Relaxed structures: W3Mo5N8

Hydrostatic pressure was applied to W3Mo5N8. The atoms and the lattice relaxed at each pressure.

W3Mo5N8 (P-6m2), at 5 GPa, relaxed in r2SCAN (VASP):
{"group": "P-6m2", "cell": {"a": 2.834, "c": 22.897}, "sites": [["Mo", "1b", 0, 0, 0.5], ["Mo", "2g", 0, 0, 0.2518], ["Mo", "2g", 0, 0, 0.3759], ["N", "2h", "1/3", "2/3", 0.0597], ["N", "2h", "1/3", "2/3", 0.4404], ["N", "2i", "2/3", "1/3", 0.1905], ["N", "2i", "2/3", "1/3", 0.3113], ["W", "1a", 0, 0, 0], ["W", "2g", 0, 0, 0.1269]]}

W3Mo5N8 (P-6m2), at 5 GPa, relaxed in PBEsol (VASP):
{"group": "P-6m2", "cell": {"a": 2.822, "c": 22.691}, "sites": [["Mo", "1b", 0, 0, 0.5], ["Mo", "2g", 0, 0, 0.2519], ["Mo", "2g", 0, 0, 0.3759], ["N", "2h", "1/3", "2/3", 0.0605], ["N", "2h", "1/3", "2/3", 0.4399], ["N", "2i", "2/3", "1/3", 0.1904], ["N", "2i", "2/3", "1/3", 0.3118], ["W", "1a", 0, 0, 0], ["W", "2g", 0, 0, 0.1269]]}

W3Mo5N8 (P-6m2), at 10 GPa, relaxed in r2SCAN (VASP):
{"group": "P-6m2", "cell": {"a": 2.822, "c": 22.817}, "sites": [["Mo", "1b", 0, 0, 0.5], ["Mo", "2g", 0, 0, 0.2518], ["Mo", "2g", 0, 0, 0.3759], ["N", "2h", "1/3", "2/3", 0.0599], ["N", "2h", "1/3", "2/3", 0.4403], ["N", "2i", "2/3", "1/3", 0.1905], ["N", "2i", "2/3", "1/3", 0.3114], ["W", "1a", 0, 0, 0], ["W", "2g", 0, 0, 0.1268]]}

W3Mo5N8 (P-6m2), at 10 GPa, relaxed in PBEsol (VASP):
{"group": "P-6m2", "cell": {"a": 2.81, "c": 22.617}, "sites": [["Mo", "1b", 0, 0, 0.5], ["Mo", "2g", 0, 0, 0.2519], ["Mo", "2g", 0, 0, 0.3759], ["N", "2h", "1/3", "2/3", 0.0606], ["N", "2h", "1/3", "2/3", 0.4399], ["N", "2i", "2/3", "1/3", 0.1904], ["N", "2i", "2/3", "1/3", 0.3119], ["W", "1a", 0, 0, 0], ["W", "2g", 0, 0, 0.1268]]}

W3Mo5N8 (P-6m2), at 20 GPa, relaxed in r2SCAN (VASP):
{"group": "P-6m2", "cell": {"a": 2.8, "c": 22.672}, "sites": [["Mo", "1b", 0, 0, 0.5], ["Mo", "2g", 0, 0, 0.2518], ["Mo", "2g", 0, 0, 0.3759], ["N", "2h", "1/3", "2/3", 0.0601], ["N", "2h", "1/3", "2/3", 0.4402], ["N", "2i", "2/3", "1/3", 0.1906], ["N", "2i", "2/3", "1/3", 0.3115], ["W", "1a", 0, 0, 0], ["W", "2g", 0, 0, 0.1267]]}

W3Mo5N8 (P-6m2), at 20 GPa, relaxed in PBEsol (VASP):
{"group": "P-6m2", "cell": {"a": 2.787, "c": 22.48}, "sites": [["Mo", "1b", 0, 0, 0.5], ["Mo", "2g", 0, 0, 0.252], ["Mo", "2g", 0, 0, 0.3759], ["N", "2h", "1/3", "2/3", 0.0608], ["N", "2h", "1/3", "2/3", 0.4398], ["N", "2i", "2/3", "1/3", 0.1905], ["N", "2i", "2/3", "1/3", 0.312], ["W", "1a", 0, 0, 0], ["W", "2g", 0, 0, 0.1268]]}
